Relaxed structures: BaPbTi2O6

A uniaxial stress strained BaPbTi2O6 along [010]. Positive strain is tensile. Indices refer to the conventional cell of the ordered crystal (Amm2). On the cubic axes of the simpler crystal in which Pb and Ba aren't told apart, [010] is of the type <110>. The atoms and the rest of the lattice relaxed, so that the only stress is the imposed one.

BaPbTi2O6 (Amm2), relaxed in r2SCAN (VASP):
{"group": "Amm2", "cell": {"a": 7.881, "b": 5.662, "c": 5.725}, "sites": [["Ba", "2a", 0, 0, 0.9999], ["O", "2a", 0, 0, 0.4859], ["O", "2b", 0.5, 0, 0.4688], ["O", "8f", 0.2527, 0.2483, 0.7284], ["Pb", "2b", 0.5, 0, 0.0417], ["Ti", "4c", 0.2525, 0, 0.5162]]}

BaPbTi2O6 (Amm2), relaxed in SCAN (VASP):
{"group": "Amm2", "cell": {"a": 7.873, "b": 5.636, "c": 5.692}, "sites": [["Ba", "2a", 0, 0, 0.999], ["O", "2a", 0, 0, 0.4874], ["O", "2b", 0.5, 0, 0.4694], ["O", "8f", 0.2538, 0.2496, 0.7295], ["Pb", "2b", 0.5, 0, 0.042], ["Ti", "4c", 0.2531, 0, 0.5133]]}

BaPbTi2O6 (Amm2), relaxed in BLYP (SIESTA):
{"group": "Amm2", "cell": {"a": 7.921, "b": 5.873, "c": 6.026}, "sites": [["Ba", "2a", 0, 0, 0.0071], ["O", "2a", 0, 0, 0.4783], ["O", "2b", 0.5, 0, 0.4625], ["O", "8f", 0.2517, 0.2422, 0.7216], ["Pb", "2b", 0.5, 0, 0.0528], ["Ti", "4c", 0.252, 0, 0.5276]]}

BaPbTi2O6 (Amm2), +0.8% uniaxial strain along [010], relaxed in r2SCAN (VASP):
{"group": "Amm2", "cell": {"a": 7.855, "b": 5.707, "c": 5.731}, "sites": [["Ba", "2a", 0, 0, 0.0006], ["O", "2a", 0, 0, 0.4851], ["O", "2b", 0.5, 0, 0.4675], ["O", "8f", 0.2528, 0.2474, 0.7278], ["Pb", "2b", 0.5, 0, 0.0427], ["Ti", "4c", 0.2525, 0, 0.5175]]}

BaPbTi2O6 (Amm2), +0.8% uniaxial strain along [010], relaxed in PBEsol (Quantum ESPRESSO):
{"group": "Amm2", "cell": {"a": 7.812, "b": 5.665, "c": 5.676}, "sites": [["Ba", "2a", 0, 0, 0.0006], ["O", "2a", 0, 0, 0.4853], ["O", "2b", 0.5, 0, 0.4696], ["O", "8f", 0.2525, 0.2478, 0.7294], ["Pb", "2b", 0.5, 0, 0.0358], ["Ti", "4c", 0.2526, 0, 0.5166]]}

BaPbTi2O6 (Amm2), +0.8% uniaxial strain along [010], relaxed in SCAN (VASP):
{"group": "Amm2", "cell": {"a": 7.846, "b": 5.682, "c": 5.7}, "sites": [["Ba", "2a", 0, 0, 0.9997], ["O", "2a", 0, 0, 0.4863], ["O", "2b", 0.5, 0, 0.4679], ["O", "8f", 0.2538, 0.2487, 0.7287], ["Pb", "2b", 0.5, 0, 0.0432], ["Ti", "4c", 0.253, 0, 0.515]]}

BaPbTi2O6 (Amm2), +0.8% uniaxial strain along [010], relaxed in BLYP (SIESTA):
{"group": "Amm2", "cell": {"a": 7.875, "b": 5.927, "c": 6.068}, "sites": [["Ba", "2a", 0, 0, 0.0088], ["O", "2a", 0, 0, 0.4761], ["O", "2b", 0.5, 0, 0.4606], ["O", "8f", 0.2516, 0.2406, 0.7205], ["Pb", "2b", 0.5, 0, 0.0558], ["Ti", "4c", 0.2519, 0, 0.5295]]}

BaPbTi2O6 (Amm2), +1.6% uniaxial strain along [010], relaxed in r2SCAN (VASP):
{"group": "Amm2", "cell": {"a": 7.829, "b": 5.753, "c": 5.739}, "sites": [["Ba", "2a", 0, 0, 0.0014], ["O", "2a", 0, 0, 0.4842], ["O", "2b", 0.5, 0, 0.4662], ["O", "8f", 0.2528, 0.2464, 0.7273], ["Pb", "2b", 0.5, 0, 0.0437], ["Ti", "4c", 0.2525, 0, 0.5189]]}

BaPbTi2O6 (Amm2), +1.6% uniaxial strain along [010], relaxed in PBEsol (Quantum ESPRESSO):
{"group": "Amm2", "cell": {"a": 7.787, "b": 5.71, "c": 5.681}, "sites": [["Ba", "2a", 0, 0, 0.0013], ["O", "2a", 0, 0, 0.4844], ["O", "2b", 0.5, 0, 0.4682], ["O", "8f", 0.2526, 0.2469, 0.7289], ["Pb", "2b", 0.5, 0, 0.0366], ["Ti", "4c", 0.2526, 0, 0.5179]]}

BaPbTi2O6 (Amm2), +1.6% uniaxial strain along [010], relaxed in SCAN (VASP):
{"group": "Amm2", "cell": {"a": 7.818, "b": 5.727, "c": 5.713}, "sites": [["Ba", "2a", 0, 0, 0.0005], ["O", "2a", 0, 0, 0.4852], ["O", "2b", 0.5, 0, 0.4663], ["O", "8f", 0.2538, 0.2478, 0.728], ["Pb", "2b", 0.5, 0, 0.0445], ["Ti", "4c", 0.253, 0, 0.5168]]}

BaPbTi2O6 (Amm2), +1.6% uniaxial strain along [010], relaxed in BLYP (SIESTA):
{"group": "Amm2", "cell": {"a": 7.838, "b": 5.974, "c": 6.098}, "sites": [["Ba", "2a", 0, 0, 0.01], ["O", "2a", 0, 0, 0.4744], ["O", "2b", 0.5, 0, 0.459], ["O", "8f", 0.2515, 0.2392, 0.7198], ["Pb", "2b", 0.5, 0, 0.0576], ["Ti", "4c", 0.2518, 0, 0.5309]]}

BaPbTi2O6 (Amm2), +2.4% uniaxial strain along [010], relaxed in r2SCAN (VASP):
{"group": "Amm2", "cell": {"a": 7.802, "b": 5.798, "c": 5.75}, "sites": [["Ba", "2a", 0, 0, 0.0022], ["O", "2a", 0, 0, 0.4831], ["O", "2b", 0.5, 0, 0.4646], ["O", "8f", 0.2528, 0.2453, 0.7267], ["Pb", "2b", 0.5, 0, 0.0448], ["Ti", "4c", 0.2525, 0, 0.5204]]}

BaPbTi2O6 (Amm2), +2.4% uniaxial strain along [010], relaxed in PBEsol (Quantum ESPRESSO):
{"group": "Amm2", "cell": {"a": 7.762, "b": 5.755, "c": 5.689}, "sites": [["Ba", "2a", 0, 0, 0.0021], ["O", "2a", 0, 0, 0.4834], ["O", "2b", 0.5, 0, 0.4667], ["O", "8f", 0.2526, 0.2458, 0.7284], ["Pb", "2b", 0.5, 0, 0.0377], ["Ti", "4c", 0.2526, 0, 0.5194]]}

BaPbTi2O6 (Amm2), +2.4% uniaxial strain along [010], relaxed in SCAN (VASP):
{"group": "Amm2", "cell": {"a": 7.793, "b": 5.772, "c": 5.723}, "sites": [["Ba", "2a", 0, 0, 0.0013], ["O", "2a", 0, 0, 0.4843], ["O", "2b", 0.5, 0, 0.4649], ["O", "8f", 0.2539, 0.2468, 0.7275], ["Pb", "2b", 0.5, 0, 0.0454], ["Ti", "4c", 0.253, 0, 0.5182]]}

BaPbTi2O6 (Amm2), +2.4% uniaxial strain along [010], relaxed in BLYP (SIESTA):
{"group": "Amm2", "cell": {"a": 7.8, "b": 6.021, "c": 6.134}, "sites": [["Ba", "2a", 0, 0, 0.0114], ["O", "2a", 0, 0, 0.4726], ["O", "2b", 0.5, 0, 0.4573], ["O", "8f", 0.2515, 0.2378, 0.719], ["Pb", "2b", 0.5, 0, 0.06], ["Ti", "4c", 0.2517, 0, 0.5324]]}

BaPbTi2O6 (Amm2), +2.4% uniaxial strain along [010], other dimensions held, relaxed in r2SCAN (VASP):
{"group": "Amm2", "cell": {"a": 7.881, "b": 5.798, "c": 5.725}, "sites": [["Ba", "2a", 0, 0, 0.0018], ["O", "2a", 0, 0, 0.4846], ["O", "2b", 0.5, 0, 0.4662], ["O", "8f", 0.2527, 0.2457, 0.7264], ["Pb", "2b", 0.5, 0, 0.0448], ["Ti", "4c", 0.2525, 0, 0.5195]]}

BaPbTi2O6 (Amm2), +2.4% uniaxial strain along [010], other dimensions held, relaxed in PBEsol (Quantum ESPRESSO):
{"group": "Amm2", "cell": {"a": 7.837, "b": 5.755, "c": 5.672}, "sites": [["Ba", "2a", 0, 0, 0.0018], ["O", "2a", 0, 0, 0.4848], ["O", "2b", 0.5, 0, 0.4682], ["O", "8f", 0.2525, 0.2462, 0.728], ["Pb", "2b", 0.5, 0, 0.0383], ["Ti", "4c", 0.2526, 0, 0.5187]]}

BaPbTi2O6 (Amm2), +2.4% uniaxial strain along [010], other dimensions held, relaxed in SCAN (VASP):
{"group": "Amm2", "cell": {"a": 7.873, "b": 5.772, "c": 5.692}, "sites": [["Ba", "2a", 0, 0, 0.0009], ["O", "2a", 0, 0, 0.4858], ["O", "2b", 0.5, 0, 0.4666], ["O", "8f", 0.2538, 0.2474, 0.7274], ["Pb", "2b", 0.5, 0, 0.0448], ["Ti", "4c", 0.253, 0, 0.5171]]}

BaPbTi2O6 (Amm2), +2.4% uniaxial strain along [010], other dimensions held, relaxed in BLYP (SIESTA):
{"group": "Amm2", "cell": {"a": 7.912, "b": 6.021, "c": 6.04}, "sites": [["Ba", "2a", 0, 0, 0.0097], ["O", "2a", 0, 0, 0.4762], ["O", "2b", 0.5, 0, 0.4601], ["O", "8f", 0.2516, 0.2387, 0.7198], ["Pb", "2b", 0.5, 0, 0.0561], ["Ti", "4c", 0.2518, 0, 0.5303]]}
